Relaxed structures: SiC

In SiC, every Si atom was replaced by Sn or Hf. Each began in the structure of SiC, and the atoms and the lattice relaxed within its symmetry.

SnC (F-43m), relaxed in rSCAN (VASP):
{"group": "F-43m", "cell": {"a": 5.053}, "sites": [["C", "4a", 0, 0, 0], ["Sn", "4c", 0.25, 0.25, 0.25]]}

HfC (F-43m), relaxed in PBEsol (Quantum ESPRESSO):
{"group": "F-43m", "cell": {"a": 5.017}, "sites": [["C", "4a", 0, 0, 0], ["Hf", "4c", 0.25, 0.25, 0.25]]}
